Relaxed structures: TaPd3

In TaPd3, one Pd atom in 27 (site 1 of 2) was replaced by Zn or In. All runs used one cell of 36 atoms, in which the atoms and the lattice relaxed.

Zn substituting for Pd (site 1 of 2) in TaPd3 (I4/mmm), 1 in 27, relaxed in r2SCAN:
{"group": "I4/mmm", "cell": {"a": 11.697, "c": 7.979}, "sites": [["Pd", "4d", 0, 0.5, 0.25], ["Pd", "8h", 0.1651, 0.1651, 0], ["Pd", "8j", 0, 0.3343, 0.5], ["Pd", "16k", 0.1665, 0.3335, 0.25], ["Pd", "16n", 0, 0.1651, 0.2553], ["Ta", "2a", 0, 0, 0], ["Ta", "8h", 0.1708, 0.1708, 0.5], ["Ta", "8i", 0, 0.3334, 0], ["Zn", "2b", 0, 0, 0.5]]}

Zn substituting for Pd (site 1 of 2) in TaPd3 (I4/mmm), 1 in 27, relaxed in PBEsol:
{"group": "I4/mmm", "cell": {"a": 11.637, "c": 7.93}, "sites": [["Pd", "4d", 0, 0.5, 0.25], ["Pd", "8h", 0.1654, 0.1654, 0], ["Pd", "8j", 0, 0.3341, 0.5], ["Pd", "16k", 0.1665, 0.3335, 0.25], ["Pd", "16n", 0, 0.1652, 0.2548], ["Ta", "2a", 0, 0, 0], ["Ta", "8h", 0.1707, 0.1707, 0.5], ["Ta", "8i", 0, 0.3334, 0], ["Zn", "2b", 0, 0, 0.5]]}

Zn substituting for Pd (site 1 of 2) in TaPd3 (I4/mmm), 1 in 27, relaxed in HSE06:
{"group": "I4/mmm", "cell": {"a": 11.678, "c": 7.97}, "sites": [["Pd", "4d", 0, 0.5, 0.25], ["Pd", "8h", 0.1649, 0.1649, 0], ["Pd", "8j", 0, 0.3343, 0.5], ["Pd", "16k", 0.1665, 0.3335, 0.25], ["Pd", "16n", 0, 0.1651, 0.2557], ["Ta", "2a", 0, 0, 0], ["Ta", "8h", 0.1717, 0.1717, 0.5], ["Ta", "8i", 0, 0.3337, 0], ["Zn", "2b", 0, 0, 0.5]]}

In substituting for Pd (site 1 of 2) in TaPd3 (I4/mmm), 1 in 27, relaxed in r2SCAN:
{"group": "I4/mmm", "cell": {"a": 11.746, "c": 8.005}, "sites": [["In", "2b", 0, 0, 0.5], ["Pd", "4d", 0, 0.5, 0.25], ["Pd", "8h", 0.1652, 0.1652, 0], ["Pd", "8j", 0, 0.3339, 0.5], ["Pd", "16k", 0.1663, 0.3337, 0.25], ["Pd", "16n", 0, 0.1678, 0.25], ["Ta", "2a", 0, 0, 0], ["Ta", "8h", 0.1749, 0.1749, 0.5], ["Ta", "8i", 0, 0.3345, 0]]}

In substituting for Pd (site 1 of 2) in TaPd3 (I4/mmm), 1 in 27, relaxed in PBEsol:
{"group": "I4/mmm", "cell": {"a": 11.682, "c": 7.956}, "sites": [["In", "2b", 0, 0, 0.5], ["Pd", "4d", 0, 0.5, 0.25], ["Pd", "8h", 0.1653, 0.1653, 0], ["Pd", "8j", 0, 0.3338, 0.5], ["Pd", "16k", 0.1663, 0.3337, 0.25], ["Pd", "16n", 0, 0.1678, 0.2499], ["Ta", "2a", 0, 0, 0], ["Ta", "8h", 0.1745, 0.1745, 0.5], ["Ta", "8i", 0, 0.3344, 0]]}

In substituting for Pd (site 1 of 2) in TaPd3 (I4/mmm), 1 in 27, relaxed in HSE06:
{"group": "I4/mmm", "cell": {"a": 11.724, "c": 7.995}, "sites": [["In", "2b", 0, 0, 0.5], ["Pd", "4d", 0, 0.5, 0.25], ["Pd", "8h", 0.1652, 0.1652, 0], ["Pd", "8j", 0, 0.3339, 0.5], ["Pd", "16k", 0.1663, 0.3337, 0.25], ["Pd", "16n", 0, 0.1676, 0.2503], ["Ta", "2a", 0, 0, 0], ["Ta", "8h", 0.1754, 0.1754, 0.5], ["Ta", "8i", 0, 0.3346, 0]]}
